Tetragonal HgGeBi2 from first principles

HgGeBi2 was modelled from HgGeSb2 (I-42d) by replacing Sb by Bi.

Method
VASP relaxed the cell in r2SCAN, with PBE PAW potentials (Ge_d, Hg, Bi_d), a 500 eV cutoff, Gaussian smearing of 0.1 eV. That geometry also served for OFR2 (VASP). A copy was also relaxed with PBEsol (VASP) and the machine-learned potential SevenNet-l3i5.

Computing times, on virtual CPUs of a shared Intel Xeon server
Method | k-points | One run
r2SCAN (VASP) | 8×8×8 | not given
r2SCAN (GPAW) | 8×8×8 | 9.2 min on 8 CPUs
PBEsol (VASP) | 8×8×8 | not given
OFR2 (VASP) | 8×8×8 | not given
TPSS (VASP) | 8×8×8 | not given
HSE06 (VASP) | 4×4×4 | not given
SevenNet-l3i5 | n/a | under 1 s on 1 CPU
One run is the wall time to compute the 8-atom cell from scratch, at fixed geometry with those k-points, plus any analysis of its bands, orbitals and charges, which differs between methods.

OFR2 is an orbital-free form of r2SCAN, made for metals, which takes the density's Laplacian in place of the kinetic energy density. The density of states is a broadened average over interpolated bands, and can be 20% or more from the value at the Fermi level itself.

Structure
data_HgGeBi2
_symmetry_space_group_name_H-M 'I-42d'
_symmetry_Int_Tables_number 122
_cell_length_a 6.64
_cell_length_b 6.64
_cell_length_c 12.737
_cell_angle_alpha 90
_cell_angle_beta 90
_cell_angle_gamma 90
loop_
_atom_site_label
_atom_site_fract_x
_atom_site_fract_y
_atom_site_fract_z
Ge1 0 0 0.5
Bi1 0.25 0.2326 0.375
Hg1 0 0 0

Properties
Property | Method and value
Formation energy (eV/atom) | r2SCAN gives 0.195, PBEsol gives 0.199, SevenNet-l3i5 gives 0.167
Volume per atom (Å³) | r2SCAN gives 35.09, PBEsol gives 34.45, SevenNet-l3i5 gives 37.02
Density of states within 0.4 eV of E_F (states/eV per atom) | r2SCAN gives 0.21, PBEsol gives 0.25, OFR2 gives 0.25

It has no band gap in r2SCAN.

Stability
At 0 K, SevenNet-l3i5 finds a vibration that is very soft or unstable. In r2SCAN it is unstable against its elements.